Trigonal HfZr3Pb2As2 from first principles

This crystal was modelled from HfZr3Sb2As2 (P3m1) by replacing Sb by Pb, then rearranging the Zr and Hf atoms into a pattern of space group P-3m1.

How was it computed?
r2SCAN: meta-GGA DFT (our DFT code), gave the structure
HSE06: hybrid DFT (our DFT code), at the r2SCAN geometry
PBEsol: plane-wave DFT (our DFT code), relaxed for itself

Computing times, on virtual CPUs of a shared AMD EPYC server
Method | k-points | One run
r2SCAN (our DFT code) | 9×9×1 | 98 s on 1 CPU
r2SCAN (VASP) | 9×9×1 | not given
PBEsol (our DFT code) | 9×9×1 | 50 s on 1 CPU
r2SCAN+rVV10+SOC (our DFT code) | 9×9×1 | 71 s on 6 CPUs
mBEEF (VASP) | 9×9×1 | not given
HSE06 (our DFT code) | 9×9×1 | 87 s on 8 CPUs
HSEsol+SOC (our DFT code) | 9×9×1 | 7.6 min on 16 CPUs
One run is the wall time to compute the 16-atom cell from scratch, at fixed geometry with those k-points, plus any analysis of its bands, orbitals and charges, which differs between methods.

HSE06 tends to make a metal's bands too wide and its moments too large, so a GGA is often nearer to measurement. The density of states is a broadened average over interpolated bands, and can be 20% or more from the value at the Fermi level itself. The k-mesh alone can make changes of about 3% in the density of states, so its trend here is hardly resolved.

Where are the atoms?
The crystal is trigonal (P-3m1). Its primitive cell in extended XYZ format, in Å:
16
Lattice="3.8413 0 0 -1.9206 3.3267 0 0 0 28.4989" pbc="T T T"
As 1.921 1.109 5.573
As 1.921 1.109 19.823
As 1.921 1.109 12.764
As 1.921 1.109 26.882
Zr 0 0 4.091
Zr 0 0 18.34
Zr 0 2.218 7.056
Zr 0 2.218 21.306
Zr 0 2.218 11.269
Zr 0 0 28.376
Hf 0 2.218 25.44
Hf 0 0 14.205
Pb 0 0 9.161
Pb 0 0 23.388
Pb 0 2.218 1.985
Pb 0 2.218 16.257

What does the calculation predict?
Method | Formation energy (eV/atom) | Volume per atom (Å³) | Density of states within 0.4 eV of E_F (states/eV per atom)
r2SCAN | −0.759 | 22.76 | 0.66
HSE06 | n/a | n/a | 0.60
PBEsol | −0.681 | 22.09 | 0.63

It has no band gap in r2SCAN. It has none in HSE06 or HSEsol+SOC either.

What is known of its stability?
At 0 K, the machine-learned potential PET-OMat-S finds no imaginary vibration in a supercell of 64 atoms.